Relaxed structures: Mg2Cd4S5Se

In Mg2Cd4S5Se, every Cd atom was replaced by Zn, Hg or Pb. Each began in the structure of Mg2Cd4S5Se, and the atoms and the lattice relaxed within its symmetry.

Mg2Pb4S5Se (P3m1), held on the lattice of Mg2Cd4S5Se, relaxed in PBE (VASP):
{"group": "P3m1", "cell": {"a": 4.183, "c": 20.347}, "sites": [["Mg", "1c", "2/3", "1/3", 0.674], ["Mg", "1c", "2/3", "1/3", 0.9817], ["Pb", "1a", 0, 0, 0.1466], ["Pb", "1a", 0, 0, 0.5195], ["Pb", "1a", 0, 0, 0.838], ["Pb", "1c", "2/3", "1/3", 0.3335], ["S", "1a", 0, 0, 0.279], ["S", "1a", 0, 0, 0.9731], ["S", "1c", "2/3", "1/3", 0.0961], ["S", "1c", "2/3", "1/3", 0.4651], ["S", "1c", "2/3", "1/3", 0.7882], ["Se", "1a", 0, 0, 0.6592]]}
